Relaxed structures: VSnSSe3

In VSnSSe3, every Sn atom was replaced by Zr, Hf or Pb. Each began in the structure of VSnSSe3, and the atoms and the lattice relaxed within its symmetry.

VPbSSe3 (P3m1), held on the lattice of VSnSSe3, spin-polarized, relaxed in PBE+D3(BJ) (GPAW):
{"group": "P3m1", "cell": {"a": 3.591, "c": 11.63}, "sites": [["Pb", "1a", 0, 0, 0.4913], ["S", "1b", "1/3", "2/3", 0.3504], ["Se", "1b", "1/3", "2/3", 0.8781], ["Se", "1c", "2/3", "1/3", 0.1284], ["Se", "1c", "2/3", "1/3", 0.6482], ["V", "1a", 0, 0, 0.0036]]}
